Crystal record: CaScCu2Ga2 (P-3m1)

The starting structure is a calculated one from the Alexandria database (agm004753122).

How was it computed?
r2SCAN: meta-GGA DFT (our DFT code), gave the structure
HSE06: hybrid DFT (our DFT code), relaxed for itself

Computing times, on virtual CPUs of a shared AMD EPYC server
Method | k-points | One run
r2SCAN (our DFT code) | 9×9×5 | 38 s on 1 CPU
LAK (VASP) | 9×9×5 | not given
HSE06 (our DFT code) | 7×7×4 | 59 s on 2 CPUs
HSE12 (our DFT code) | 7×7×4 | 60 s on 2 CPUs
One run is the wall time to compute the 6-atom cell from scratch, at fixed geometry with those k-points, plus any analysis of its bands, orbitals and charges, which differs between methods.

The plasma energy is the unscreened one, from the bands' slopes on the Fermi surface, which was sampled on a fine grid of its own, and not on the k-mesh. It is not the plasmon's energy, which is shifted by transitions between bands. Among metals that have been measured, Drude fits to optical data mostly come within 10% of such values for simple and noble metals. They are up to about 40% lower for transition metals and their compounds, and lower still for strongly correlated ones. The mean over directions is a root mean square. The resistivity is only the part that phonons cause in a perfect, ordered crystal, by the Boltzmann equation with harmonic phonons and no thermal expansion. In tests, half of 74 compounds measured 1.1 to 2 times r2SCAN's value, or 1.2 to 2.1 times PBEsol's, in part from their defects. A quarter measured more, carbides often several times as much, and a few about a third less than was computed. The mean over directions is the inverse of the mean conductivity, and is near a polycrystal's value. HSE06 tends to make a metal's bands too wide and its moments too large, so a GGA is often nearer to measurement.

What does the calculation predict?
Property | r2SCAN | HSE06
Formation energy (eV/atom) | −0.504 | −0.482
Volume per atom (Å³) | 18.47 | 18.98
Resistivity from phonons at 300 K (mean over directions), in μΩ cm | 17.5 | n/a
Drude plasma energy (mean over directions), in eV | 4.46 | n/a

It has no band gap in r2SCAN. It has none in HSE06 or HSE12 either.

What is known of its stability?
At 0 K, r2SCAN finds no imaginary vibration in a supercell of 192 atoms.

Where are the atoms?
data_CaScCu2Ga2
_symmetry_space_group_name_H-M 'P-3m1'
_symmetry_Int_Tables_number 164
_cell_length_a 4.304
_cell_length_b 4.304
_cell_length_c 6.907
_cell_angle_alpha 90
_cell_angle_beta 90
_cell_angle_gamma 120
loop_
_atom_site_label
_atom_site_fract_x
_atom_site_fract_y
_atom_site_fract_z
Ca1 0 0 0
Sc1 0 0 0.5
Cu1 0.3333 0.6667 0.3071
Ga1 0.6667 0.3333 0.2982